Relaxed structures: W3MoTe8

One point defect at a time was put into W3MoTe8: Te vacancy (site 3 of 4); W-on-Te antisite (site 3 of 4); W vacancy (site 2 of 2). The perfect cell has 36 atoms. Its lattice was held, and the atoms relaxed.

A neutral Te vacancy (site 3 of 4) in W3MoTe8 (P-6m2), 36-atom cell, relaxed in rev-vdW-DF2 (VASP):
{"group": "P31m", "cell": {"a": 6.124, "c": 28.207}, "sites": [["Mo", "1a", 0, 0, 0.9993], ["Mo", "2b", "1/3", "2/3", 0.9989], ["Te", "1a", 0, 0, 0.1845], ["Te", "1a", 0, 0, 0.3138], ["Te", "1a", 0, 0, 0.6799], ["Te", "2b", "1/3", "2/3", 0.1845], ["Te", "2b", "1/3", "2/3", 0.3138], ["Te", "2b", "1/3", "2/3", 0.692], ["Te", "2b", "1/3", "2/3", 0.8146], ["Te", "3c", 0, 0.6655, 0.5646], ["Te", "3c", 0, 0.6662, 0.0634], ["Te", "3c", 0, 0.6671, 0.4353], ["Te", "3c", 0, 0.6677, 0.9347], ["W", "1a", 0, 0, 0.5002], ["W", "2b", "1/3", "2/3", 0.4999], ["W", "3c", 0, 0.6667, 0.2492], ["W", "3c", 0, 0.7099, 0.7522]]}

A neutral W-on-Te antisite (site 3 of 4) in W3MoTe8 (P-6m2), 36-atom cell, relaxed in rev-vdW-DF2 (VASP):
{"group": "P31m", "cell": {"a": 6.124, "c": 28.207}, "sites": [["Mo", "1a", 0, 0, 0.9974], ["Mo", "2b", "1/3", "2/3", 0.9962], ["Te", "1a", 0, 0, 0.1837], ["Te", "1a", 0, 0, 0.3132], ["Te", "1a", 0, 0, 0.683], ["Te", "2b", "1/3", "2/3", 0.1838], ["Te", "2b", "1/3", "2/3", 0.3131], ["Te", "2b", "1/3", "2/3", 0.6913], ["Te", "2b", "1/3", "2/3", 0.8178], ["Te", "3c", 0, 0.665, 0.0611], ["Te", "3c", 0, 0.6655, 0.5656], ["Te", "3c", 0, 0.6672, 0.4362], ["Te", "3c", 0, 0.671, 0.9321], ["W", "1a", 0, 0, 0.5011], ["W", "1a", 0, 0, 0.8161], ["W", "2b", "1/3", "2/3", 0.5008], ["W", "3c", 0, 0.6671, 0.2484], ["W", "3c", 0, 0.7019, 0.7563]]}

A neutral W vacancy (site 2 of 2) in W3MoTe8 (P-6m2), 36-atom cell, spin-polarized, relaxed in rev-vdW-DF2 (VASP):
{"group": "P-62m", "cell": {"a": 6.124, "c": 28.207}, "sites": [["Mo", "1a", 0, 0, 0], ["Mo", "2c", "1/3", "2/3", 0], ["Te", "2e", 0, 0, 0.186], ["Te", "2e", 0, 0, 0.3144], ["Te", "4h", "1/3", "2/3", 0.1854], ["Te", "4h", "1/3", "2/3", 0.3153], ["Te", "6i", 0, 0.6667, 0.0644], ["Te", "6i", 0, 0.6776, 0.4364], ["W", "2d", "1/3", "2/3", 0.5], ["W", "6i", 0, 0.6645, 0.2503]]}
